Relaxed structures: Ca2Zn7Al

One point defect at a time was put into Ca2Zn7Al: Ca vacancy; Zn vacancy (site 3 of 5); Ca interstitial. The perfect cell has 30 atoms. Its lattice was held, and the atoms relaxed.

Ca2Zn7Al (P-4m2), relaxed in r2SCAN:
{"group": "P-4m2", "cell": {"a": 4.07, "c": 11.224}, "sites": [["Al", "1d", 0, 0, 0.5], ["Ca", "2g", 0, 0.5, 0.7514], ["Zn", "1a", 0, 0, 0], ["Zn", "1b", 0.5, 0.5, 0], ["Zn", "1c", 0.5, 0.5, 0.5], ["Zn", "2g", 0, 0.5, 0.1375], ["Zn", "2g", 0, 0.5, 0.3595]]}

A neutral Ca vacancy in Ca2Zn7Al (P-4m2), 30-atom cell, relaxed in r2SCAN:
29
Lattice="4.07 4.07 0 -4.07 8.1399 0 0 0 11.2236" pbc="T T T"
Zn -2.035 6.105 0.033
Zn 0 8.14 0.028
Zn -1.989 4.02 1.554
Zn 2.035 4.07 1.554
Zn -2.081 8.19 1.554
Ca -0.022 6.12 2.792
Ca 0.022 10.16 2.792
Zn -1.989 4.017 4.022
Zn 2.035 4.07 4.008
Zn -2.081 8.193 4.022
Al 0.005 4.071 5.621
Al 4.065 4.069 5.621
Zn -2.035 6.105 5.584
Zn 2.023 6.1 5.638
Al 0 8.14 5.591
Zn -2.023 10.18 5.638
Zn 0 2.035 7.192
Zn -0.03 6.115 7.189
Zn 0.03 10.165 7.189
Ca 2.035 4.07 8.443
Ca -2.036 8.148 8.435
Ca 2.036 8.132 8.435
Zn 0 2.035 9.708
Zn -0.041 6.144 9.675
Zn 0.04 10.136 9.675
Zn -0.001 4.092 11.199
Zn 2.009 6.104 11.197
Zn -2.009 10.176 11.197
Zn 0.001 12.188 11.199

A neutral Ca vacancy in Ca2Zn7Al (P-4m2), 30-atom cell, relaxed in PBEsol:
29
Lattice="4.0321 4.0321 0 -4.0321 8.0643 0 0 0 11.1994" pbc="T T T"
Zn -2.016 6.048 0.045
Zn 0 8.064 0.038
Zn -1.96 3.97 1.558
Zn 2.016 4.032 1.563
Zn -2.072 8.126 1.558
Ca -0.029 6.068 2.779
Ca 0.029 10.061 2.779
Zn -1.963 3.966 3.994
Zn 2.016 4.032 3.986
Zn -2.07 8.131 3.994
Al 0.004 4.04 5.611
Zn -2.016 6.048 5.559
Zn 1.999 6.043 5.63
Al 0 8.064 5.568
Zn -1.999 10.085 5.63
Al -0.004 12.089 5.611
Zn 0 2.016 7.191
Zn -0.037 6.064 7.192
Zn 0.037 10.065 7.192
Ca 2.016 4.032 8.43
Ca -2.02 8.077 8.426
Ca 2.02 8.052 8.426
Zn -0.046 6.09 9.646
Zn 0.046 10.039 9.646
Zn 0 2.016 9.672
Zn 0.003 4.055 11.172
Zn 1.99 6.041 11.168
Zn -1.99 10.087 11.168
Zn -0.003 12.073 11.172

A neutral Zn vacancy (site 3 of 5) in Ca2Zn7Al (P-4m2), 30-atom cell, relaxed in r2SCAN:
{"group": "C222", "cell": {"a": 5.756, "b": 17.267, "c": 11.224}, "sites": [["Al", "2d", 0, 0, 0.5], ["Al", "4h", 0, 0.3279, 0.5], ["Ca", "4k", 0.25, 0.25, 0.7555], ["Ca", "8l", 0.2443, 0.084, 0.2484], ["Zn", "2a", 0, 0, 0], ["Zn", "2b", 0, 0.5, 0], ["Zn", "4g", 0, 0.1634, 0], ["Zn", "4g", 0, 0.3357, 0], ["Zn", "4h", 0, 0.1671, 0.5], ["Zn", "4k", 0.25, 0.25, 0.1327], ["Zn", "4k", 0.25, 0.25, 0.3538], ["Zn", "8l", 0.2412, 0.4174, 0.6354], ["Zn", "8l", 0.2451, 0.4187, 0.8599]]}

A neutral Zn vacancy (site 3 of 5) in Ca2Zn7Al (P-4m2), 30-atom cell, relaxed in PBEsol:
{"group": "C222", "cell": {"a": 5.702, "b": 17.107, "c": 11.199}, "sites": [["Al", "2d", 0, 0, 0.5], ["Al", "4h", 0, 0.3283, 0.5], ["Ca", "4k", 0.25, 0.25, 0.755], ["Ca", "8l", 0.2427, 0.0843, 0.2477], ["Zn", "2a", 0, 0, 0], ["Zn", "2b", 0, 0.5, 0], ["Zn", "4g", 0, 0.1635, 0], ["Zn", "4g", 0, 0.3355, 0], ["Zn", "4h", 0, 0.1664, 0.5], ["Zn", "4k", 0.25, 0.25, 0.1339], ["Zn", "4k", 0.25, 0.25, 0.3534], ["Zn", "8l", 0.2378, 0.4185, 0.6363], ["Zn", "8l", 0.2446, 0.4186, 0.8591]]}

A neutral Ca interstitial in Ca2Zn7Al (P-4m2), 30-atom cell, relaxed in r2SCAN:
31
Lattice="4.07 4.07 0 -4.07 8.1399 0 0 0 11.2236" pbc="T T T"
Zn 0.702 8.066 0.127
Zn -2.262 6.155 0.376
Ca 1.388 2.77 0.62
Zn -1.667 3.607 1.824
Zn 2.82 4.817 1.831
Zn -2.615 8.18 1.908
Ca -0.077 6.085 2.787
Ca -0.093 9.99 2.97
Ca 0.091 2.15 3.695
Zn 2.041 4.165 4.107
Zn -2.104 8.053 4.247
Zn 1.969 8.15 4.181
Al -0.051 4.292 5.716
Zn -2.154 6.075 5.74
Zn 1.849 6.134 5.739
Al -0.061 8.153 5.691
Zn -1.97 10.206 5.742
Al -0.109 12.086 5.747
Zn -0.086 2.088 7.008
Zn -0.14 6.194 7.31
Zn -0.088 10.152 7.344
Ca -2.238 8.185 8.193
Ca 1.921 8.174 8.278
Ca 1.893 4.112 8.37
Zn -0.191 2.129 9.446
Zn -0.249 6.386 9.737
Zn -0.156 10.105 9.801
Zn -0.706 4.283 10.858
Zn -0.037 0.083 10.963
Zn -1.576 8.432 10.963
Zn 1.922 5.902 11.052

A neutral Ca interstitial in Ca2Zn7Al (P-4m2), 30-atom cell, relaxed in PBEsol:
31
Lattice="4.0321 4.0321 0 -4.0321 8.0643 0 0 0 11.1994" pbc="T T T"
Zn -2.194 5.957 0.366
Zn 0.269 8.01 0.476
Ca 1.41 2.61 0.719
Zn -1.673 3.636 1.717
Zn 2.447 4.935 1.796
Zn -2.154 8.012 1.855
Ca -0.092 6.028 2.925
Ca -0.008 10.037 2.997
Ca 0.08 2.056 3.59
Zn 1.991 4.1 4.066
Zn 1.983 8.046 4.116
Zn -2.042 8.027 4.257
Zn 2.051 2.085 5.708
Al 3.899 3.94 5.697
Al -0.03 4.179 5.706
Zn -2.093 5.993 5.696
Zn 1.879 6.065 5.713
Al 0.013 8.084 5.673
Zn -0.091 2.062 7.07
Zn -0.086 6.111 7.279
Zn -0.063 10.06 7.314
Ca -2.179 8.105 7.958
Ca 1.907 4.067 8.399
Ca 1.939 8.093 8.362
Zn -0.047 2.001 9.51
Zn -0.327 6.446 9.675
Zn -0.149 10.021 9.795
Zn -1.844 8.323 10.622
Zn -0.445 4.3 10.828
Zn 1.852 6.008 10.905
Zn 3.876 4.05 11.188
